Relaxed structures: SrCu2S2

In SrCu2S2, every S atom was replaced by Se or Te. Each began in the structure of SrCu2S2, and the atoms and the lattice relaxed within its symmetry.

SrCu2S2 (I4/mmm), relaxed in HSE06 (VASP):
{"group": "I4/mmm", "cell": {"a": 3.801, "c": 12.548}, "sites": [["Cu", "4d", 0, 0.5, 0.25], ["S", "4e", 0, 0, 0.368], ["Sr", "2a", 0, 0, 0]]}

SrCu2S2 (I4/mmm), relaxed in optPBE-vdW (VASP):
{"group": "I4/mmm", "cell": {"a": 3.81, "c": 12.649}, "sites": [["Cu", "4d", 0, 0.5, 0.25], ["S", "4e", 0, 0, 0.3696], ["Sr", "2a", 0, 0, 0]]}

SrCu2Se2 (I4/mmm), relaxed in HSE06 (VASP):
{"group": "I4/mmm", "cell": {"a": 3.94, "c": 13.167}, "sites": [["Cu", "4d", 0, 0.5, 0.25], ["Se", "4e", 0, 0, 0.3696], ["Sr", "2a", 0, 0, 0]]}

SrCu2Se2 (I4/mmm), relaxed in r2SCAN (VASP):
{"group": "I4/mmm", "cell": {"a": 3.915, "c": 13.15}, "sites": [["Cu", "4d", 0, 0.5, 0.25], ["Se", "4e", 0, 0, 0.3688], ["Sr", "2a", 0, 0, 0]]}

SrCu2Se2 (I4/mmm), relaxed in optPBE-vdW (VASP):
{"group": "I4/mmm", "cell": {"a": 3.956, "c": 13.323}, "sites": [["Cu", "4d", 0, 0.5, 0.25], ["Se", "4e", 0, 0, 0.3712], ["Sr", "2a", 0, 0, 0]]}

SrCu2Se2 (I4/mmm), relaxed in PBEsol+D3 (SIESTA):
{"group": "I4/mmm", "cell": {"a": 3.839, "c": 13.031}, "sites": [["Cu", "4d", 0, 0.5, 0.25], ["Se", "4e", 0, 0, 0.3734], ["Sr", "2a", 0, 0, 0]]}

SrCu2Te2 (I4/mmm), unstable to distortion according to a learned potential, relaxed in PBEsol (VASP):
{"group": "I4/mmm", "cell": {"a": 4.104, "c": 13.934}, "sites": [["Cu", "4d", 0, 0.5, 0.25], ["Sr", "2a", 0, 0, 0], ["Te", "4e", 0, 0, 0.3685]]}

SrCu2Te2 (I4/mmm), unstable to distortion according to a learned potential, relaxed in r2SCAN (VASP):
{"group": "I4/mmm", "cell": {"a": 4.158, "c": 14.152}, "sites": [["Cu", "4d", 0, 0.5, 0.25], ["Sr", "2a", 0, 0, 0], ["Te", "4e", 0, 0, 0.3671]]}

SrCu2Te2 (I4/mmm), unstable to distortion according to a learned potential, relaxed in optPBE-vdW (VASP):
{"group": "I4/mmm", "cell": {"a": 4.19, "c": 14.319}, "sites": [["Cu", "4d", 0, 0.5, 0.25], ["Sr", "2a", 0, 0, 0], ["Te", "4e", 0, 0, 0.3695]]}

SrCu2Te2 (I4/mmm), unstable to distortion according to a learned potential, relaxed in PBEsol+D3 (SIESTA):
{"group": "I4/mmm", "cell": {"a": 4.075, "c": 13.985}, "sites": [["Cu", "4d", 0, 0.5, 0.25], ["Sr", "2a", 0, 0, 0], ["Te", "4e", 0, 0, 0.3716]]}

SrCu2Se2 (I4/mmm), held on the lattice of SrCu2S2, relaxed in HSE06 (VASP):
{"group": "I4/mmm", "cell": {"a": 3.798, "c": 12.535}, "sites": [["Cu", "4d", 0, 0.5, 0.25], ["Se", "4e", 0, 0, 0.3729], ["Sr", "2a", 0, 0, 0]]}

SrCu2Se2 (I4/mmm), held on the lattice of SrCu2S2, relaxed in PBEsol (VASP):
{"group": "I4/mmm", "cell": {"a": 3.741, "c": 12.291}, "sites": [["Cu", "4d", 0, 0.5, 0.25], ["Se", "4e", 0, 0, 0.3739], ["Sr", "2a", 0, 0, 0]]}

SrCu2Se2 (I4/mmm), held on the lattice of SrCu2S2, relaxed in r2SCAN (VASP):
{"group": "I4/mmm", "cell": {"a": 3.775, "c": 12.511}, "sites": [["Cu", "4d", 0, 0.5, 0.25], ["Se", "4e", 0, 0, 0.3724], ["Sr", "2a", 0, 0, 0]]}

SrCu2Se2 (I4/mmm), held on the lattice of SrCu2S2, relaxed in optPBE-vdW (VASP):
{"group": "I4/mmm", "cell": {"a": 3.81, "c": 12.648}, "sites": [["Cu", "4d", 0, 0.5, 0.25], ["Se", "4e", 0, 0, 0.3745], ["Sr", "2a", 0, 0, 0]]}

SrCu2Se2 (I4/mmm), held on the lattice of SrCu2S2, relaxed in PBEsol+D3 (SIESTA):
{"group": "I4/mmm", "cell": {"a": 3.707, "c": 12.263}, "sites": [["Cu", "4d", 0, 0.5, 0.25], ["Se", "4e", 0, 0, 0.3767], ["Sr", "2a", 0, 0, 0]]}
